Relaxed structures: HfZrO4

One point defect at a time was put into HfZrO4: Hf-on-Zr antisite; Hf vacancy. The perfect cell has 24 atoms. Its lattice was held, and the atoms relaxed.

A neutral Hf-on-Zr antisite in HfZrO4 (Pc), 24-atom cell, relaxed in PBEsol (VASP):
24
Lattice="-5.0476 5.0264 0.0085 5.0476 5.0264 -0.0085 0.0088 5.0264 -5.2306" pbc="T T T"
Zr -3.818 8.712 -5.065
Hf 1.223 8.706 -5.066
O -0.584 9.713 -4.52
O 4.452 9.717 -4.521
O -2.553 7.339 -4.01
O 2.487 7.348 -4.032
O -0.045 7.353 -3.851
O -0.054 12.373 -3.841
O -3.102 9.684 -3.292
O 1.926 9.675 -3.305
Hf -1.293 8.703 -2.79
Hf 3.746 8.704 -2.801
Zr 1.223 6.358 -2.457
Zr -3.819 6.367 -2.448
O -0.618 5.374 -1.908
O -0.607 10.396 -1.9
O 2.486 7.73 -1.408
O -2.568 7.75 -1.389
O -0.053 2.718 -1.221
O -0.06 7.734 -1.229
O -3.113 5.394 -0.674
O 1.922 5.383 -0.678
Hf -1.3 6.375 -0.173
Hf 3.743 6.373 -0.186

A neutral Hf vacancy in HfZrO4 (Pc), 24-atom cell, spin-polarized, relaxed in PBEsol (VASP):
23
Lattice="-5.0476 5.0264 0.0085 5.0476 5.0264 -0.0085 0.0088 5.0264 -5.2306" pbc="T T T"
Zr 1.298 8.677 -5.087
Zr -3.738 8.68 -5.014
O 4.5 9.683 -4.892
O -0.697 9.599 -4.649
O 2.494 7.306 -4.06
O 0.062 12.19 -4.024
O -0.008 7.206 -3.814
O -2.497 7.296 -3.849
O -3.052 9.687 -3.302
O 1.017 9.542 -3.186
Hf -1.171 8.706 -2.787
Zr 1.439 6.428 -2.427
Zr -3.904 6.483 -2.393
O -0.446 5.586 -1.938
O -0.862 10.524 -1.885
O -2.466 7.8 -1.378
O 0 7.777 -1.278
O 2.502 7.752 -1.217
O 0.081 2.623 -1.107
O -3.064 5.37 -0.78
O 1.913 5.416 -0.57
Hf -1.274 6.447 -0.206
Hf -1.302 1.468 -0.114
